Relaxed structures: Pt8GeSi7

In Pt8GeSi7, a fraction x of the Pt atoms was replaced by Pd. Every composition used one cell of 16 atoms with 8 of these sites, and the atoms and the lattice relaxed.

Pd8GeSi7 (Pm), relaxed in PBEsol (VASP):
{"group": "Pm", "cell": {"a": 5.612, "b": 6.837, "c": 6.131, "beta": 90.02}, "sites": [["Ge", "1b", 0.8227, 0.5, 0.4243], ["Pd", "1a", 0.4955, 0, 0.6908], ["Pd", "1a", 0.9944, 0, 0.8058], ["Pd", "1b", 0.49, 0.5, 0.6954], ["Pd", "1b", 0.9973, 0.5, 0.8168], ["Pd", "2c", 0.0079, 0.2399, 0.1865], ["Pd", "2c", 0.5011, 0.2451, 0.3082], ["Si", "1a", 0.3242, 0, 0.068], ["Si", "1a", 0.8218, 0, 0.4288], ["Si", "1b", 0.3206, 0.5, 0.0767], ["Si", "2c", 0.179, 0.2494, 0.5738], ["Si", "2c", 0.6787, 0.2507, 0.9281]]}
